Relaxed structures: Cu2Al3

In Cu2Al3, one Cu atom in 18 was replaced by Sc, Zr or Rh. All runs used one cell of 45 atoms, in which the atoms and the lattice relaxed.

Sc substituting for Cu in Cu2Al3 (P-3m1), 1 in 18, relaxed in r2SCAN:
{"group": "R3m", "cell": {"a": 12.424, "c": 15.177}, "sites": [["Al", "3a", 0, 0, 0.2279], ["Al", "3a", 0, 0, 0.5548], ["Al", "3a", 0, 0, 0.9017], ["Al", "9b", 0.0975, 0.5487, 0.3229], ["Al", "9b", 0.1081, 0.5541, 0.662], ["Al", "9b", 0.1106, 0.5553, 0.9937], ["Al", "9b", 0.2177, 0.4355, 0.4569], ["Al", "9b", 0.2215, 0.443, 0.1091], ["Al", "9b", 0.2222, 0.1111, 0.111], ["Al", "18c", 0.0008, 0.33, 0.2268], ["Cu", "3a", 0, 0, 0.0598], ["Cu", "3a", 0, 0, 0.3901], ["Cu", "9b", 0.1101, 0.2202, 0.4939], ["Cu", "9b", 0.1106, 0.5553, 0.4975], ["Cu", "9b", 0.1107, 0.2214, 0.1646], ["Cu", "18c", 0.0008, 0.3337, 0.3904], ["Sc", "3a", 0, 0, 0.7277]]}

Sc substituting for Cu in Cu2Al3 (P-3m1), 1 in 18, relaxed in PBEsol:
{"group": "R3m", "cell": {"a": 12.407, "c": 15.148}, "sites": [["Al", "3a", 0, 0, 0.2285], ["Al", "3a", 0, 0, 0.5558], ["Al", "3a", 0, 0, 0.902], ["Al", "9b", 0.0998, 0.5499, 0.3226], ["Al", "9b", 0.108, 0.554, 0.6616], ["Al", "9b", 0.1103, 0.5552, 0.9932], ["Al", "9b", 0.2182, 0.4365, 0.4564], ["Al", "9b", 0.2215, 0.443, 0.1093], ["Al", "9b", 0.2221, 0.4443, 0.7775], ["Al", "18c", 0.0009, 0.3305, 0.2273], ["Cu", "3a", 0, 0, 0.0608], ["Cu", "3a", 0, 0, 0.3911], ["Cu", "9b", 0.1102, 0.2205, 0.4927], ["Cu", "9b", 0.1102, 0.5551, 0.497], ["Cu", "9b", 0.1106, 0.2213, 0.1638], ["Cu", "18c", 0.0009, 0.3339, 0.3912], ["Sc", "3a", 0, 0, 0.7284]]}

Sc substituting for Cu in Cu2Al3 (P-3m1), 1 in 18, relaxed in r2SCAN+rVV10:
{"group": "R3m", "cell": {"a": 12.396, "c": 15.143}, "sites": [["Al", "3a", 0, 0, 0.2279], ["Al", "3a", 0, 0, 0.5549], ["Al", "3a", 0, 0, 0.9017], ["Al", "9b", 0.0976, 0.5488, 0.3228], ["Al", "9b", 0.1081, 0.5541, 0.6619], ["Al", "9b", 0.1106, 0.5553, 0.9937], ["Al", "9b", 0.2178, 0.4356, 0.4569], ["Al", "9b", 0.2215, 0.443, 0.1091], ["Al", "9b", 0.2221, 0.1111, 0.1109], ["Al", "18c", 0.0008, 0.33, 0.2269], ["Cu", "3a", 0, 0, 0.0598], ["Cu", "3a", 0, 0, 0.3902], ["Cu", "9b", 0.1101, 0.2202, 0.4937], ["Cu", "9b", 0.1105, 0.5552, 0.4973], ["Cu", "9b", 0.1107, 0.2214, 0.1644], ["Cu", "18c", 0.0009, 0.3337, 0.3907], ["Sc", "3a", 0, 0, 0.7277]]}

Sc substituting for Cu in Cu2Al3 (P-3m1), 1 in 18, relaxed in HSE06:
{"group": "R3m", "cell": {"a": 12.507, "c": 15.267}, "sites": [["Al", "3a", 0, 0, 0.2354], ["Al", "3a", 0, 0, 0.5617], ["Al", "3a", 0, 0, 0.8891], ["Al", "9b", 0.0992, 0.5496, 0.6548], ["Al", "9b", 0.1073, 0.5537, 0.9948], ["Al", "9b", 0.1104, 0.5552, 0.3261], ["Al", "9b", 0.2183, 0.4365, 0.7927], ["Al", "9b", 0.2213, 0.4427, 0.4422], ["Al", "9b", 0.2222, 0.4444, 0.1105], ["Al", "18c", 0.0013, 0.3302, 0.5609], ["Cu", "3a", 0, 0, 0.3938], ["Cu", "3a", 0, 0, 0.7244], ["Cu", "9b", 0.1095, 0.5547, 0.8302], ["Cu", "9b", 0.1101, 0.2202, 0.8249], ["Cu", "9b", 0.1107, 0.2213, 0.497], ["Cu", "18c", 0.0022, 0.3347, 0.7248], ["Sc", "3a", 0, 0, 0.0612]]}

Zr substituting for Cu in Cu2Al3 (P-3m1), 1 in 18, relaxed in r2SCAN:
45
Lattice="-6.1862 3.5716 -5.1676 -6.1488 -3.7179 5.0185 0.1454 7.184 5.0185" pbc="T T T"
Al -6.249 3.587 -5.069
Al -4.25 2.351 -1.867
Al -8.284 2.227 -1.837
Al -6.149 5.972 -1.753
Cu -10.376 1.145 -0.932
Cu -6.229 1.093 -0.88
Cu -2.153 1.175 -0.931
Cu -4.175 4.832 -0.857
Cu -8.24 4.639 -0.822
Cu -6.041 8.449 -0.822
Al -10.283 3.533 -0.05
Al -8.073 7.083 -0.13
Al -8.292 -0.059 -0.015
Al -6.074 3.488 -0.038
Cu -8.15 2.335 0.699
Cu -3.803 2.353 0.74
Cu -6.002 5.887 0.75
Al -10.357 1.133 1.642
Al -6.06 1.169 1.654
Al -8.095 4.744 1.677
Al -3.897 4.671 1.707
Al -6.059 8.271 1.677
Al -2.09 0.876 1.871
Al -6.151 -1.295 3.121
Al -4.037 2.322 3.241
Al -8.213 2.419 3.151
Al -6.008 5.891 3.192
Al -10.122 5.975 3.181
Al -1.932 5.968 3.241
Cu -6.146 1.192 4.088
Cu -8.112 4.762 4.139
Al -8.314 -0.046 4.219
Cu -3.963 4.709 4.188
Al -10.11 3.431 4.98
Al -6.046 3.502 4.951
Al -3.958 7.118 4.951
Cu -10.149 5.806 5.718
Cu -6.041 5.91 5.717
Zr -6.477 -1.107 5.802
Cu -7.991 2.032 5.758
Cu -3.908 2.397 5.821
Cu -1.933 5.818 5.821
Al -8.094 4.578 6.673
Al -3.973 4.715 6.752
Al -5.855 1.286 6.89

Zr substituting for Cu in Cu2Al3 (P-3m1), 1 in 18, relaxed in PBEsol:
45
Lattice="-6.1478 3.5495 -5.1322 -6.1531 -3.7068 5.0267 0.1336 7.1821 5.0267" pbc="T T T"
Al -6.201 3.568 -5.027
Al -8.261 2.229 -1.799
Al -4.252 2.324 -1.846
Al -6.142 5.965 -1.745
Cu -10.329 1.123 -0.876
Cu -2.138 1.154 -0.917
Cu -6.222 1.079 -0.839
Cu -4.146 4.812 -0.802
Cu -8.21 4.632 -0.749
Cu -6.022 8.422 -0.749
Al -8.066 7.075 -0.095
Al -10.249 3.508 -0.001
Al -6.046 3.478 -0.004
Al -3.94 7.126 -0.004
Al -8.269 -0.066 0.062
Cu -8.116 2.333 0.73
Cu -3.739 2.389 0.732
Cu -6.004 5.885 0.756
Al -10.334 1.126 1.696
Al -6.033 1.165 1.682
Al -8.087 4.747 1.727
Al -3.909 4.676 1.746
Al -6.06 8.259 1.727
Al -2.059 0.911 1.906
Al -6.108 -1.314 3.114
Al -4.03 2.328 3.246
Al -8.198 2.442 3.181
Al -6.01 5.889 3.209
Al -10.119 5.961 3.228
Al -1.936 5.955 3.246
Al -8.277 -0.062 4.097
Cu -6.127 1.196 4.11
Cu -3.982 4.718 4.222
Cu -8.104 4.771 4.188
Al -6.061 3.489 4.986
Al -3.957 7.133 4.986
Cu -6.027 5.899 5.719
Zr -6.482 -1.098 5.775
Cu -7.997 1.964 5.759
Cu -3.94 2.39 5.828
Cu -10.137 5.784 5.757
Cu -1.945 5.845 5.828
Al -8.084 4.564 6.709
Al -3.96 4.705 6.771
Al -5.877 1.249 6.932

Zr substituting for Cu in Cu2Al3 (P-3m1), 1 in 18, relaxed in r2SCAN+rVV10:
45
Lattice="-6.1681 3.5612 -5.1523 -6.1369 -3.7102 5.0087 0.1447 7.1698 5.0087" pbc="T T T"
Al -6.228 3.577 -5.054
Al -4.242 2.34 -1.86
Al -8.262 2.221 -1.829
Al -6.129 5.955 -1.744
Cu -10.344 1.136 -0.918
Cu -6.215 1.09 -0.872
Cu -2.145 1.166 -0.924
Cu -8.217 4.629 -0.815
Cu -4.157 4.817 -0.842
Cu -6.024 8.427 -0.815
Al -8.055 7.067 -0.123
Al -8.268 -0.063 -0.006
Al -10.256 3.52 -0.045
Al -6.058 3.481 -0.031
Al -3.95 7.131 -0.031
Cu -8.13 2.327 0.701
Cu -3.786 2.359 0.733
Cu -5.991 5.876 0.752
Al -10.331 1.128 1.649
Al -6.044 1.164 1.656
Al -8.078 4.733 1.678
Al -3.894 4.665 1.71
Al -6.045 8.254 1.678
Al -2.089 0.876 1.869
Al -6.126 -1.299 3.117
Al -8.192 2.419 3.148
Al -4.027 2.32 3.232
Al -5.998 5.88 3.19
Al -10.099 5.959 3.179
Al -1.93 5.953 3.232
Cu -6.126 1.19 4.085
Cu -8.095 4.752 4.137
Al -8.288 -0.052 4.176
Cu -3.958 4.702 4.186
Al -6.037 3.494 4.946
Al -3.951 7.106 4.946
Cu -7.98 2.014 5.741
Cu -10.125 5.792 5.709
Cu -6.024 5.895 5.708
Zr -6.472 -1.1 5.792
Cu -3.905 2.389 5.805
Cu -1.929 5.812 5.805
Al -8.074 4.568 6.665
Al -3.959 4.702 6.74
Al -5.847 1.286 6.877

Zr substituting for Cu in Cu2Al3 (P-3m1), 1 in 18, relaxed in HSE06:
45
Lattice="-6.1987 3.5788 -5.145 -6.2197 -3.7243 5.0674 0.1155 7.2485 5.0674" pbc="T T T"
Al -6.249 3.6 -5.016
Al -8.339 2.268 -1.801
Al -4.286 2.361 -1.85
Al -6.202 6.018 -1.739
Cu -10.411 1.133 -0.858
Cu -2.161 1.147 -0.914
Cu -6.277 1.1 -0.826
Cu -4.175 4.848 -0.781
Cu -8.299 4.679 -0.711
Cu -6.091 8.504 -0.711
Al -8.16 7.149 -0.078
Al -6.108 3.519 0.003
Al -8.346 -0.059 0.081
Al -10.351 3.543 0.051
Cu -8.196 2.36 0.747
Cu -3.769 2.425 0.744
Cu -6.087 5.952 0.774
Al -10.443 1.151 1.735
Al -6.096 1.191 1.712
Al -3.97 4.729 1.782
Al -8.186 4.792 1.771
Al -6.132 8.35 1.771
Al -2.056 0.939 1.936
Al -6.166 -1.318 3.153
Al -8.296 2.463 3.218
Al -6.086 5.951 3.248
Al -4.075 2.357 3.268
Al -10.242 6.019 3.267
Al -1.968 6.006 3.268
Al -8.35 -0.057 4.142
Cu -6.183 1.23 4.153
Cu -8.2 4.818 4.241
Cu -4.04 4.77 4.264
Al -6.138 3.536 5.032
Al -4.02 7.204 5.032
Al -10.21 3.462 5.07
Zr -6.532 -1.107 5.824
Cu -8.093 1.984 5.812
Cu -10.25 5.85 5.814
Cu -6.108 5.964 5.782
Cu -4.006 2.424 5.865
Cu -1.991 5.913 5.865
Al -8.188 4.616 6.779
Al -4.017 4.757 6.832
Al -5.95 1.243 7.003

Rh substituting for Cu in Cu2Al3 (P-3m1), 1 in 18, relaxed in r2SCAN:
{"group": "R3m", "cell": {"a": 12.342, "c": 14.936}, "sites": [["Al", "3a", 0, 0, 0.2279], ["Al", "3a", 0, 0, 0.5619], ["Al", "3a", 0, 0, 0.8965], ["Al", "9b", 0.1101, 0.2203, 0.6609], ["Al", "9b", 0.1107, 0.5553, 0.6612], ["Al", "9b", 0.111, 0.2221, 0.3269], ["Al", "9b", 0.2217, 0.1109, 0.4453], ["Al", "9b", 0.2219, 0.4439, 0.7771], ["Al", "9b", 0.2221, 0.1111, 0.7748], ["Al", "18c", 0.0002, 0.3347, 0.2284], ["Cu", "3a", 0, 0, 0.059], ["Cu", "3a", 0, 0, 0.3916], ["Cu", "9b", 0.1092, 0.5546, 0.1624], ["Cu", "9b", 0.1092, 0.5546, 0.4979], ["Cu", "9b", 0.111, 0.222, 0.1638], ["Cu", "18c", 0.0011, 0.3336, 0.0589], ["Rh", "3a", 0, 0, 0.7287]]}

Rh substituting for Cu in Cu2Al3 (P-3m1), 1 in 18, relaxed in PBEsol:
{"group": "R3m", "cell": {"a": 12.328, "c": 14.91}, "sites": [["Al", "3a", 0, 0, 0.2283], ["Al", "3a", 0, 0, 0.5621], ["Al", "3a", 0, 0, 0.8969], ["Al", "9b", 0.1101, 0.2202, 0.6605], ["Al", "9b", 0.1107, 0.5553, 0.6608], ["Al", "9b", 0.1111, 0.2221, 0.3264], ["Al", "9b", 0.2218, 0.1109, 0.4453], ["Al", "9b", 0.2219, 0.4438, 0.7771], ["Al", "9b", 0.2221, 0.1111, 0.7749], ["Al", "18c", 0, 0.3347, 0.2287], ["Cu", "3a", 0, 0, 0.0599], ["Cu", "3a", 0, 0, 0.3923], ["Cu", "9b", 0.1092, 0.5546, 0.1617], ["Cu", "9b", 0.1093, 0.5546, 0.4974], ["Cu", "9b", 0.111, 0.222, 0.1631], ["Cu", "18c", 0.0012, 0.3336, 0.0595], ["Rh", "3a", 0, 0, 0.7291]]}

Rh substituting for Cu in Cu2Al3 (P-3m1), 1 in 18, relaxed in r2SCAN+rVV10:
{"group": "R3m", "cell": {"a": 12.316, "c": 14.905}, "sites": [["Al", "3a", 0, 0, 0.2279], ["Al", "3a", 0, 0, 0.5619], ["Al", "3a", 0, 0, 0.8966], ["Al", "9b", 0.1102, 0.2204, 0.6608], ["Al", "9b", 0.1107, 0.5553, 0.6611], ["Al", "9b", 0.111, 0.2221, 0.3268], ["Al", "9b", 0.2217, 0.1109, 0.4453], ["Al", "9b", 0.222, 0.4439, 0.7771], ["Al", "9b", 0.2222, 0.1111, 0.7749], ["Al", "18c", 0.0002, 0.3346, 0.2284], ["Cu", "3a", 0, 0, 0.0592], ["Cu", "3a", 0, 0, 0.3917], ["Cu", "9b", 0.1092, 0.5546, 0.1623], ["Cu", "9b", 0.1092, 0.5546, 0.4977], ["Cu", "9b", 0.111, 0.222, 0.1637], ["Cu", "18c", 0.0011, 0.3336, 0.059], ["Rh", "3a", 0, 0, 0.7288]]}

Rh substituting for Cu in Cu2Al3 (P-3m1), 1 in 18, relaxed in HSE06:
{"group": "R3m", "cell": {"a": 12.417, "c": 14.981}, "sites": [["Al", "3a", 0, 0, 0.2285], ["Al", "3a", 0, 0, 0.5627], ["Al", "3a", 0, 0, 0.8965], ["Al", "9b", 0.1097, 0.2193, 0.6605], ["Al", "9b", 0.1107, 0.5553, 0.6606], ["Al", "9b", 0.111, 0.2221, 0.3262], ["Al", "9b", 0.2211, 0.1105, 0.7737], ["Al", "9b", 0.2216, 0.1108, 0.4458], ["Al", "9b", 0.2219, 0.4439, 0.7766], ["Al", "18c", 0.0003, 0.3353, 0.2293], ["Cu", "3a", 0, 0, 0.0597], ["Cu", "3a", 0, 0, 0.3925], ["Cu", "9b", 0.1086, 0.5543, 0.1614], ["Cu", "9b", 0.1088, 0.5544, 0.4972], ["Cu", "9b", 0.111, 0.2219, 0.163], ["Cu", "18c", 0.0012, 0.3337, 0.06], ["Rh", "3a", 0, 0, 0.7292]]}
